Relaxed structures: HgGa2S4

A uniaxial stress strained HgGa2S4 along [001]. Positive strain is tensile. The atoms and the rest of the lattice relaxed, so that the only stress is the imposed one.

HgGa2S4 (I-4), -1% uniaxial strain along [001], relaxed in PBEsol (VASP):
{"group": "I-4", "cell": {"a": 5.533, "c": 10.129}, "sites": [["Ga", "2b", 0, 0, 0.5], ["Ga", "2d", 0, 0.5, 0.75], ["Hg", "2a", 0, 0, 0], ["S", "8g", 0.2263, 0.2334, 0.3609]]}

HgGa2S4 (I-4), -1% uniaxial strain along [001], relaxed in PBE (GPAW):
{"group": "I-4", "cell": {"a": 5.681, "c": 10.349}, "sites": [["Ga", "2b", 0, 0, 0.5], ["Ga", "2d", 0, 0.5, 0.75], ["Hg", "2a", 0, 0, 0], ["S", "8g", 0.2292, 0.7695, 0.637]]}

HgGa2S4 (I-4), +1% uniaxial strain along [001], relaxed in PBEsol (VASP):
{"group": "I-4", "cell": {"a": 5.49, "c": 10.334}, "sites": [["Ga", "2b", 0, 0, 0.5], ["Ga", "2d", 0, 0.5, 0.75], ["Hg", "2a", 0, 0, 0], ["S", "8g", 0.2259, 0.2338, 0.3616]]}

HgGa2S4 (I-4), +1% uniaxial strain along [001], relaxed in PBE (GPAW):
{"group": "I-4", "cell": {"a": 5.638, "c": 10.558}, "sites": [["Ga", "2b", 0, 0, 0.5], ["Ga", "2d", 0, 0.5, 0.75], ["Hg", "2a", 0, 0, 0], ["S", "8g", 0.2295, 0.7697, 0.6363]]}

HgGa2S4 (I-4), +2% uniaxial strain along [001], relaxed in PBEsol (VASP):
{"group": "I-4", "cell": {"a": 5.469, "c": 10.436}, "sites": [["Ga", "2b", 0, 0, 0.5], ["Ga", "2d", 0, 0.5, 0.75], ["Hg", "2a", 0, 0, 0], ["S", "8g", 0.2257, 0.234, 0.362]]}

HgGa2S4 (I-4), +2% uniaxial strain along [001], relaxed in PBE (GPAW):
{"group": "I-4", "cell": {"a": 5.617, "c": 10.663}, "sites": [["Ga", "2b", 0, 0, 0.5], ["Ga", "2d", 0, 0.5, 0.75], ["Hg", "2a", 0, 0, 0], ["S", "8g", 0.2297, 0.7698, 0.636]]}

HgGa2S4 (I-4), +2% uniaxial strain along [001], other dimensions held, relaxed in PBEsol (VASP):
{"group": "I-4", "cell": {"a": 5.511, "c": 10.436}, "sites": [["Ga", "2b", 0, 0, 0.5], ["Ga", "2d", 0, 0.5, 0.75], ["Hg", "2a", 0, 0, 0], ["S", "8g", 0.2278, 0.2317, 0.3628]]}

HgGa2S4 (I-4), +2% uniaxial strain along [001], other dimensions held, relaxed in PBE (GPAW):
{"group": "I-4", "cell": {"a": 5.66, "c": 10.663}, "sites": [["Ga", "2b", 0, 0, 0.5], ["Ga", "2d", 0, 0.5, 0.75], ["Hg", "2a", 0, 0, 0], ["S", "8g", 0.2274, 0.7679, 0.6352]]}
